Relaxed structures: TaNbCN

In TaNbCN, one Nb atom in 7 was replaced by Zr or W. All runs used one cell of 28 atoms, in which the atoms and the lattice relaxed.

Zr substituting for Nb in TaNbCN (R3m), 1 in 7, relaxed in PBEsol (VASP):
{"group": "R3", "cell": {"a": 8.294, "c": 15.404}, "sites": [["C", "3a", 0, 0, 0.9971], ["C", "9b", 0.0482, 0.2389, 0.6652], ["C", "9b", 0.142, 0.7129, 0.9984], ["N", "3a", 0, 0, 0.502], ["N", "9b", 0.0461, 0.2373, 0.1688], ["N", "9b", 0.1393, 0.7171, 0.5028], ["Nb", "9b", 0.0456, 0.2369, 0.4093], ["Nb", "9b", 0.144, 0.7129, 0.743], ["Ta", "3a", 0, 0, 0.2552], ["Ta", "9b", 0.0482, 0.2397, 0.9223], ["Ta", "9b", 0.1421, 0.7134, 0.2551], ["Zr", "3a", 0, 0, 0.7506]]}

W substituting for Nb in TaNbCN (R3m), 1 in 7, relaxed in PBEsol (VASP):
{"group": "R3", "cell": {"a": 8.269, "c": 15.332}, "sites": [["C", "3a", 0, 0, 0.0028], ["C", "9b", 0.0474, 0.8086, 0.6687], ["C", "9b", 0.1409, 0.4266, 0.9987], ["N", "3a", 0, 0, 0.4954], ["N", "9b", 0.0455, 0.8125, 0.1658], ["N", "9b", 0.1422, 0.4278, 0.4971], ["Nb", "9b", 0.0428, 0.8109, 0.9229], ["Nb", "9b", 0.1457, 0.4362, 0.2558], ["Ta", "3a", 0, 0, 0.7445], ["Ta", "9b", 0.0484, 0.8104, 0.4101], ["Ta", "9b", 0.1424, 0.4299, 0.7451], ["W", "3a", 0, 0, 0.2642]]}
